Computed properties of WTeMoO9 (P-3m1)

This crystal was modelled from W2MoO9 (P-3m1; itself made from WO3 by substitution) by replacing 50% of the W by Te in an ordered pattern, then rearranging the Mo and W atoms into a pattern of space group P-3m1.

GPAW relaxed the cell in PBEsol, with GPAW's PBE PAW data sets, plane waves to 800 eV, Gaussian smearing of 0.02 eV. That geometry also served for the hybrid HSE06 (VASP). A copy was also relaxed with the machine-learned potential PET-OMat-S.

Computing times, on virtual CPUs of a shared server
Method | k-points | One run
PBEsol (GPAW) | 5×5×2 | 5.2 min on 8 CPUs
r2SCAN (VASP) | 5×5×2 | not given
HSE06 (VASP) | 3×3×1 | not given
PET-OMat-S | n/a | under 1 s on 1 CPU
One run is the wall time to compute the 24-atom cell from scratch, at fixed geometry with those k-points, plus any analysis of its bands, orbitals and charges, which differs between methods.

A machine-learned potential finds that this structure, once disturbed, distorts and gains at least 19 meV per atom. Spin-orbit coupling is left out of the properties listed below, though the crystal holds Te and W.

data_WTeMoO9
_symmetry_space_group_name_H-M 'P-3m1'
_symmetry_Int_Tables_number 164
_cell_length_a 5.349
_cell_length_b 5.349
_cell_length_c 13.092
_cell_angle_alpha 90
_cell_angle_beta 90
_cell_angle_gamma 120
loop_
_atom_site_label
_atom_site_fract_x
_atom_site_fract_y
_atom_site_fract_z
O1 0.0008 0.5004 0.2505
O2 0.3321 0.1661 0.0837
O3 0.1666 0.3332 0.4163
Mo1 0.3333 0.6667 0.334
W1 0.6667 0.3333 0.1667
Te1 0 0 0
Te2 0 0 0.5

At 0 K, PET-OMat-S finds it unstable, with imaginary vibration at the zone centre (down to 98i cm⁻¹).

Property | Method and value
Band gap (eV) | PBEsol gives 1.30, HSE06 gives 2.54
Formation energy (eV/atom) | PBEsol gives −1.650
Volume per atom (Å³) | PBEsol gives 13.51, PET-OMat-S gives 14.00
Harmonic-mean electron mass (m_e) | PBEsol gives 0.575

In PBEsol the gap is direct in this ordered cell; the valence edge is mainly O p; the conduction edge is mainly Mo d and W d.